K4Mg4SbP3 (I4mm)

This crystal was derived from KMgSb (P4/nmm) by replacing 75% of the Sb by P in an ordered pattern.

VASP relaxed the cell in PBEsol, with PBE PAW potentials (Mg, P, K_sv, Sb), a 450 eV cutoff, Gaussian smearing of 0.02 eV. A copy was also relaxed with the machine-learned potential PET-OMAD-S.

Computing times, on virtual CPUs of a shared Intel Xeon server
Method | k-points | One run
PBEsol (VASP) | 4×4×4 | 1.8 min on 1 CPU
PET-OMAD-S | n/a | under 1 s on 1 CPU
One run is the wall time to compute the 12-atom cell from scratch, at fixed geometry with those k-points, plus any analysis of its bands, orbitals and charges, which differs between methods.

The formation energy's elemental references include orthorhombic P. The thermal expansion is from quasi-harmonic theory to first order, for the perfect crystal. Against 85 measured crystals, PBEsol's mean coefficient was typically 8% off in insulators and 12% in metals, mostly too low, and one time in ten a quarter off or more. The phonons were computed in supercells, with k-meshes of their own. The learned potential's expansion is only a rough guide: typically 10% off PBEsol's, and at times a third or more.

Property | Method and value
Band gap (eV) | PBEsol gives 1.50
Formation energy (eV/atom) | PBEsol gives −0.624
Volume per atom (Å³) | PBEsol gives 26.35, PET-OMAD-S gives 26.30
Mean linear thermal expansion coefficient at 300 K (10⁻⁶/K) | PBEsol gives 21.1, PET-OMAD-S gives 23.3

In PBEsol the gap is nearly direct in this ordered cell; the valence edge is mainly P p and Sb p; the conduction edge is mainly P s and K s. Local-orbital rev-vdW-DF2 in the program CP2K has no result, as it failed a test of convergence.

At 0 K, PBEsol finds no imaginary vibration at the zone centre. Its PBEsol energy of mixing from KMgSb and KMgP in the P4/nmm structure is +18 meV/atom.

The crystal is tetragonal, I4mm (No. 107), with a = 6.389 Å, c = 15.493 Å. Its sites are Mg 8c (0.257, 0.257, 0.2537); K 4b (0, 1/2, 0.0693), 2a (0, 0, 0.4290), 2a (0, 0, 0.9227); P 4b (0, 1/2, 0.3437), 2a (0, 0, 0.6629); Sb 2a (0, 0, 0.1447).